Relaxed structures: CdFe2O4

In CdFe2O4, every Fe atom was replaced by Al or Mn. Each began in the structure of CdFe2O4, and the atoms and the lattice relaxed within its symmetry.

CdFe2O4 (Imma), spin-polarized, relaxed in r2SCAN+rVV10:
{"group": "Imma", "cell": {"a": 6.043, "b": 6.116, "c": 8.706}, "sites": [["Cd", "4d", 0.25, 0.25, 0.75], ["Fe", "4b", 0, 0, 0.5], ["Fe", "4e", 0, 0.25, 0.1338], ["O", "8h", 0, 0.0162, 0.2727], ["O", "8i", 0.2363, 0.25, 0.4894]]}

CdFe2O4 (Imma), spin-polarized, relaxed in HSE03:
{"group": "Imma", "cell": {"a": 6.067, "b": 6.159, "c": 8.736}, "sites": [["Cd", "4d", 0.25, 0.25, 0.75], ["Fe", "4a", 0, 0, 0], ["Fe", "4e", 0, 0.25, 0.3645], ["O", "8h", 0, 0.015, 0.2278], ["O", "8i", 0.2353, 0.25, 0.0104]]}

CdAl2O4 (Imma), relaxed in HSE06:
{"group": "Imma", "cell": {"a": 5.795, "b": 6.036, "c": 8.421}, "sites": [["Al", "4a", 0, 0, 0], ["Al", "4e", 0, 0.25, 0.3583], ["Cd", "4d", 0.25, 0.25, 0.75], ["O", "8h", 0, 0.0222, 0.2231], ["O", "8i", 0.2372, 0.25, 0.0141]]}

CdAl2O4 (Imma), relaxed in r2SCAN:
{"group": "Imma", "cell": {"a": 5.79, "b": 6.046, "c": 8.44}, "sites": [["Al", "4a", 0, 0, 0], ["Al", "4e", 0, 0.25, 0.3587], ["Cd", "4d", 0.25, 0.25, 0.75], ["O", "8h", 0, 0.023, 0.2231], ["O", "8i", 0.237, 0.25, 0.014]]}

CdAl2O4 (Imma), relaxed in r2SCAN+rVV10:
{"group": "Imma", "cell": {"a": 5.773, "b": 6.031, "c": 8.432}, "sites": [["Al", "4a", 0, 0, 0], ["Al", "4e", 0, 0.25, 0.359], ["Cd", "4d", 0.25, 0.25, 0.75], ["O", "8h", 0, 0.0233, 0.2231], ["O", "8i", 0.2369, 0.25, 0.0138]]}

CdAl2O4 (Imma), relaxed in HSE03:
{"group": "Imma", "cell": {"a": 5.798, "b": 6.039, "c": 8.424}, "sites": [["Al", "4a", 0, 0, 0], ["Al", "4e", 0, 0.25, 0.3582], ["Cd", "4d", 0.25, 0.25, 0.75], ["O", "8h", 0, 0.0222, 0.223], ["O", "8i", 0.2372, 0.25, 0.0142]]}

CdMn2O4 (Imma), spin-polarized, relaxed in PBEsol:
{"group": "Imma", "cell": {"a": 5.9, "b": 6.05, "c": 8.936}, "sites": [["Cd", "4a", 0, 0, 0], ["Mn", "4c", 0.25, 0.25, 0.25], ["Mn", "4e", 0, 0.25, 0.6108], ["O", "8h", 0, 0.035, 0.2568], ["O", "8i", 0.2364, 0.25, 0.4599]]}

CdMn2O4 (Imma), spin-polarized, relaxed in r2SCAN:
{"group": "Imma", "cell": {"a": 5.942, "b": 6.103, "c": 9.074}, "sites": [["Cd", "4a", 0, 0, 0], ["Mn", "4c", 0.25, 0.25, 0.25], ["Mn", "4e", 0, 0.25, 0.609], ["O", "8h", 0, 0.0376, 0.2546], ["O", "8i", 0.24, 0.25, 0.4568]]}

CdMn2O4 (Imma), spin-polarized, relaxed in r2SCAN+rVV10:
{"group": "Imma", "cell": {"a": 5.919, "b": 6.069, "c": 9.056}, "sites": [["Cd", "4a", 0, 0, 0], ["Mn", "4c", 0.25, 0.25, 0.25], ["Mn", "4e", 0, 0.25, 0.6099], ["O", "8h", 0, 0.0366, 0.2544], ["O", "8i", 0.2389, 0.25, 0.4568]]}

CdMn2O4 (Imma), spin-polarized, relaxed in HSE03:
{"group": "Imma", "cell": {"a": 5.947, "b": 6.136, "c": 9.121}, "sites": [["Cd", "4a", 0, 0, 0], ["Mn", "4c", 0.25, 0.25, 0.25], ["Mn", "4e", 0, 0.25, 0.6071], ["O", "8h", 0, 0.0408, 0.254], ["O", "8i", 0.2431, 0.25, 0.4548]]}

CdAl2O4 (Imma), held on the lattice of CdFe2O4, relaxed in HSE06:
{"group": "Imma", "cell": {"a": 6.064, "b": 6.156, "c": 8.733}, "sites": [["Al", "4a", 0, 0, 0], ["Al", "4e", 0, 0.25, 0.3551], ["Cd", "4d", 0.25, 0.25, 0.75], ["O", "8h", 0, 0.0198, 0.222], ["O", "8i", 0.2369, 0.25, 0.0149]]}

CdAl2O4 (Imma), held on the lattice of CdFe2O4, relaxed in PBEsol:
{"group": "Imma", "cell": {"a": 6.049, "b": 6.07, "c": 8.636}, "sites": [["Al", "4b", 0, 0, 0.5], ["Al", "4e", 0, 0.25, 0.142], ["Cd", "4d", 0.25, 0.25, 0.75], ["O", "8h", 0, 0.0196, 0.277], ["O", "8i", 0.236, 0.25, 0.485]]}

CdAl2O4 (Imma), held on the lattice of CdFe2O4, relaxed in r2SCAN:
{"group": "Imma", "cell": {"a": 6.064, "b": 6.137, "c": 8.723}, "sites": [["Al", "4a", 0, 0, 0], ["Al", "4e", 0, 0.25, 0.3562], ["Cd", "4d", 0.25, 0.25, 0.75], ["O", "8h", 0, 0.0205, 0.2222], ["O", "8i", 0.2366, 0.25, 0.0149]]}

CdAl2O4 (Imma), held on the lattice of CdFe2O4, relaxed in r2SCAN+rVV10:
{"group": "Imma", "cell": {"a": 6.043, "b": 6.116, "c": 8.706}, "sites": [["Al", "4b", 0, 0, 0.5], ["Al", "4e", 0, 0.25, 0.1433], ["Cd", "4d", 0.25, 0.25, 0.75], ["O", "8h", 0, 0.0206, 0.2776], ["O", "8i", 0.2365, 0.25, 0.4853]]}

CdAl2O4 (Imma), held on the lattice of CdFe2O4, relaxed in HSE03:
{"group": "Imma", "cell": {"a": 6.067, "b": 6.159, "c": 8.736}, "sites": [["Al", "4a", 0, 0, 0], ["Al", "4e", 0, 0.25, 0.3551], ["Cd", "4d", 0.25, 0.25, 0.75], ["O", "8h", 0, 0.0199, 0.222], ["O", "8i", 0.2369, 0.25, 0.0149]]}
